Magnetic moments of Sr2CuFeF9 (P21)

The starting structure is that of Ba2CuAlF9 (P21), with Al replaced by Fe, and Ba replaced by Sr.

VASP relaxed the atoms and the lattice in PBE+U, with PBE PAW potentials (F, Fe_pv, Cu, Sr_sv), a 520 eV cutoff, Gaussian smearing of 0.05 eV, U = 5.3 eV on Fe d and 4×3×3 k-points along the computed cell's own vectors. r2SCAN was run once at that geometry, with no U, from the same starting spins. The spins are collinear and spin–orbit coupling is left out, so no moment has an orbital part. An atom's moment is the part within a sphere round it, so the atoms' moments needn't add up to the cell's. In a test, such moments on V to Ni lay typically 0.2 to 0.4 μB from measured ordered moments. In a test, a search of spin orders like the one below ended with antiparallel spins for three in four known antiferromagnets, and with parallel ones for seven in eight ferromagnets.

Computing times, on virtual CPUs of a shared Intel Xeon server
Method | k-points | Work | Runs | Total CPU time
PBE+U (VASP) | 4×3×3 | 1 cell of 26 atoms, relaxed | 6 | 5.2 h
r2SCAN (VASP) | 4×3×3 | 1 cell of 26 atoms, fixed geometry | 1 | 2.1 h
A total includes any relaxation, mostly from another method's geometry, and further runs for band edges, spin states, other properties or references, whose cells and meshes can differ.

The PBE+U formation energy is against the pure elements, each relaxed by the same method but with no U on Fe. It includes the fitted corrections of Wang et al. (2021) that the Materials Project uses: −0.462 eV for each F and −2.256 eV for each Fe. In a test on known compounds, such values lay typically 0.05 eV per atom from measured enthalpies, and over 0.18 in one case of ten. It doesn't show whether the crystal is stable against other compounds.

Net spin moment of the 26-atom cell: PBE+U gives 8.00 μB, r2SCAN gives 8.00 μB
Formation energy: PBE+U gives −3.186 eV/atom
Volume: PBE+U gives 14.31 Å³ per atom

In PBE+U the state given has antiparallel spins that don't cancel, and a gap at the computed k-points. Its spins started with sizes of 5 μB on Fe and 1 μB on Cu. The crystal was first relaxed from a start with parallel spins, and two other patterns of signs were then tried at that geometry. The lower lay 20 meV per atom of Cu or Fe below the first state, so it was relaxed in its turn and is the one given. The first had parallel spins, with a net moment of 12.00 μB for this cell. An order that wasn't tried may lie lower. The relaxation kept the symmetry of the atoms and their starting spins. Any distortions of under 0.02 Å were then averaged out.

The crystal is monoclinic (P21). Its 26-atom cell in fractional coordinates:
a, b, c = 5.804, 7.498, 8.571 Å; α, β, γ = 90°, 93.81°, 90°
F 0.0676 0.8727 0.1665
F 0.9324 0.3727 0.8335
F 0.9797 0.223 0.3019
F 0.0203 0.723 0.6981
F 0.5898 0.7813 0.1835
F 0.4102 0.2813 0.8165
F 0.5247 0.1492 0.2819
F 0.4753 0.6492 0.7181
F 0.1509 0.5329 0.0771
F 0.8491 0.0329 0.9229
F 0.7251 0.3088 0.5489
F 0.2749 0.8088 0.4511
F 0.8934 0.5713 0.3882
F 0.1066 0.0713 0.6118
F 0.6581 0.4225 0.104
F 0.3419 0.9225 0.896
F 0.4038 0.4816 0.3651
F 0.5962 0.9816 0.6349
Fe 0.7021 0.3685 0.3186
Fe 0.2979 0.8685 0.6814
Cu 0.2624 0.6825 0.2449
Cu 0.7376 0.1825 0.7551
Sr 0.7864 0.69 0.9514
Sr 0.2136 0.19 0.0486
Sr 0.181 0.4156 0.6079
Sr 0.819 0.9156 0.3921

Spin moments in μB, in the same order of atoms:
PBE+U: −0.08 −0.08 0.08 0.08 0.00 0.00 0.08 0.08 −0.08 −0.08 0.01 0.01 0.08 0.08 0.12 0.12 0.01 0.01 4.40 4.40 −0.70 −0.70 0.00 0.00 0.00 0.00
r2SCAN: −0.06 −0.06 0.10 0.10 0.00 0.00 0.11 0.11 −0.07 −0.07 0.03 0.03 0.10 0.10 0.15 0.15 0.03 0.03 4.26 4.26 −0.75 −0.75 0.00 0.00 0.00 0.00